Relaxed structures: Sn2GeSi

In Sn2GeSi, every Si atom was replaced by C or Pb. Each began in the structure of Sn2GeSi, and the atoms and the lattice relaxed within its symmetry.

Sn2GeSi (P3m1), relaxed in PBEsol (Quantum ESPRESSO):
{"group": "P3m1", "cell": {"a": 4.258, "c": 7.028}, "sites": [["Ge", "1b", "1/3", "2/3", 0.5803], ["Si", "1b", "1/3", "2/3", 0.9241], ["Sn", "1c", "2/3", "1/3", 0.0467], ["Sn", "1c", "2/3", "1/3", 0.4489]]}

Sn2GeC (P3m1), relaxed in PBEsol (Quantum ESPRESSO):
{"group": "P3m1", "cell": {"a": 3.868, "c": 6.692}, "sites": [["C", "1b", "1/3", "2/3", 0.9229], ["Ge", "1b", "1/3", "2/3", 0.6241], ["Sn", "1c", "2/3", "1/3", 0.0145], ["Sn", "1c", "2/3", "1/3", 0.4386]]}

Sn2GePb (P3m1), relaxed in PBEsol (Quantum ESPRESSO):
{"group": "P3m1", "cell": {"a": 4.499, "c": 7.52}, "sites": [["Ge", "1b", "1/3", "2/3", 0.5567], ["Pb", "1b", "1/3", "2/3", 0.9203], ["Sn", "1c", "2/3", "1/3", 0.0728], ["Sn", "1c", "2/3", "1/3", 0.4501]]}
